Trigonal YHfZr3AlN2 from first principles

This crystal was modelled from ScTi4AlN2 (P-6m2; itself made from Ti2AlN by substitution) by replacing Ti by Hf, then replacing 75% of the Hf by Zr in an ordered pattern, then replacing Sc by Y.

Structure relaxed by PBEsol in the program VASP. Relaxed separately: the machine-learned potential SevenNet-0.

Computing times, on virtual CPUs of a shared server
Method | k-points | One run
PBEsol (VASP) | 13×13×3 | 2.9 min on 2 CPUs
SevenNet-0 | n/a | under 1 s on 1 CPU
One run is the wall time to compute the 8-atom cell from scratch, at fixed geometry with those k-points, plus any analysis of its bands, orbitals and charges, which differs between methods.

The density of states is a broadened average over interpolated bands, and can be 20% or more from the value at the Fermi level itself.

data_YHfZr3AlN2
_symmetry_space_group_name_H-M 'P3m1'
_symmetry_Int_Tables_number 156
_cell_length_a 3.238
_cell_length_b 3.238
_cell_length_c 15.344
_cell_angle_alpha 90
_cell_angle_beta 90
_cell_angle_gamma 120
loop_
_atom_site_label
_atom_site_fract_x
_atom_site_fract_y
_atom_site_fract_z
N1 0.6667 0.3333 0.7302
N2 0.6667 0.3333 0.2726
Al1 0 0 0.4983
Y1 0.3333 0.6667 0.0006
Zr1 0 0 0.8122
Hf1 0.3333 0.6667 0.35
Zr2 0.3333 0.6667 0.6482
Zr3 0 0 0.1879

Property | Method and value
Formation energy (eV/atom) | PBEsol gives −1.058, SevenNet-0 gives −1.030
Volume per atom (Å³) | PBEsol gives 17.41, SevenNet-0 gives 18.15
Bulk modulus (GPa) | SevenNet-0 gives 125
Density of states at E_F (states/eV per atom) | PBEsol gives 0.64

It has no band gap in PBEsol, and the states at the Fermi level are mainly Zr d and Y d.

At 0 K, SevenNet-0 finds no imaginary vibration in a supercell of 32 atoms.